BaLaF5 (C2/c)

The starting structure is a calculated one, made by putting other elements into a structure from the Materials Project or the Crystallography Open Database and relaxing it with the learned potential PET-OMat.

Structure relaxed by r2SCAN in a DFT program. Relaxed separately: the hybrid HSE06, PBEsol and the hybrid HISS+SOC.

Computing times, on virtual CPUs of a shared AMD EPYC server
Method | k-points | One run
r2SCAN | 6×6×4 | 82 s on 1 CPU
PBEsol | 6×6×4 | 48 s on 1 CPU
r2SCAN+SOC | 6×6×4 | 1.9 min on 12 CPUs
HISS+SOC | 4×4×3 | 2.7 min on 8 CPUs
HSE06 | 4×4×3 | 65 s on 2 CPUs
One run is the wall time to compute the 14-atom cell from scratch, at fixed geometry with those k-points, plus any analysis of its bands, orbitals and charges, which differs between methods. Semilocal runs correct the energies, forces and stresses of HISS+SOC and HSE06 for a coarse k-mesh, and a single run's time leaves them out.

HISS is a doubly range-separated hybrid on PBE, with exact exchange only at middle range. The HSE06 k-mesh is coarse, which can put its gap about 0.05 eV off.

data_BaLaF5
_symmetry_space_group_name_H-M 'C2/c'
_symmetry_Int_Tables_number 15
_cell_length_a 4.532
_cell_length_b 16.768
_cell_length_c 6.095
_cell_angle_alpha 90
_cell_angle_beta 92.69
_cell_angle_gamma 90
loop_
_atom_site_label
_atom_site_fract_x
_atom_site_fract_y
_atom_site_fract_z
F1 0 0.1266 0.25
F2 0.0091 0.6893 0.0009
F3 0.2341 0.4604 0.1021
Ba1 0 0.1775 0.75
La1 0 0.5759 0.25

La has 8 F at 2.41 to 2.43 Å.

Property | r2SCAN | HSE06 | PBEsol | HISS+SOC
Band gap (eV) | 7.49 | 9.25 | 6.77 | 10.29
Formation energy (eV/atom) | −4.353 | −4.214 | −4.044 | n/a
Volume per atom (Å³) | 16.52 | 16.74 | 16.18 | 16.60
Harmonic-mean electron mass (m_e) | n/a | 0.713 | n/a | 0.789
Mean electronic permittivity | 2.47 | n/a | 2.64 | n/a

In r2SCAN the gap is nearly direct; the valence edge is mainly F p; the conduction edge is mainly La f.

At 0 K, r2SCAN finds a vibration that is very soft or unstable.